Crystal record: NaTl3Te2O6 (P-3)

NaTl3Te2O6 was built from K2TeO3 (P-3) by replacing 25% of the K by Na in an ordered pattern, then replacing K by Tl.

VASP relaxed the cell in r2SCAN, with PBE PAW potentials (O, Na_pv, Te, Tl_d), a 520 eV cutoff, Gaussian smearing of 0.02 eV. That geometry also served for the hybrid HSE06 (VASP). A copy was also relaxed with PBEsol (VASP).

Computing times, on virtual CPUs of a shared Intel Xeon server
Method | k-points | One run
r2SCAN (VASP) | 5×5×4 | not given
r2SCAN (GPAW) | 5×5×4 | 13 min on 8 CPUs
PBEsol (VASP) | 5×5×4 | not given
MS2 (VASP) | 5×5×4 | not given
HSE06 (VASP) | 3×3×2 | not given
One run is the wall time to compute the 12-atom cell from scratch, at fixed geometry with those k-points, plus any analysis of its bands, orbitals and charges, which differs between methods.

A machine-learned potential finds that this structure, once disturbed, distorts and gains at least 17 meV per atom. Spin-orbit coupling is left out of the properties listed below, though the crystal holds Te and Tl.

{"space_group": "P-3 (No. 147)", "abc_angstrom": [6.026, 6.026, 7.203], "angles": [90, 90, 120], "sites": [["O", "6g", 0.269, 0.3614, 0.2178], ["Na", "1a", 0, 0, 0], ["Tl", "2d", 0.6667, 0.3333, 0.3724], ["Tl", "1b", 0, 0, 0.5], ["Te", "2d", 0.3333, 0.6667, 0.1026]]}

Property | r2SCAN | HSE06 | PBEsol
Band gap (eV) | 2.14 | 2.70 | 1.59
Formation energy (eV/atom) | −1.149 | n/a | −1.050
Volume per atom (Å³) | 18.88 | n/a | 18.33
Harmonic-mean electron mass (m_e) | 0.864 | n/a | 0.666
Harmonic-mean hole mass (m_e) | 0.79 | n/a | 0.71

In r2SCAN the gap is indirect; the valence edge is mainly O p; the conduction edge is mainly Tl p and O p. The machine-learned potential MACE-MPA-0 disagrees on the volume per atom, giving 20.38 Å³.

At 0 K, the machine-learned potential MACE-MPA-0 finds a vibration that is very soft or unstable.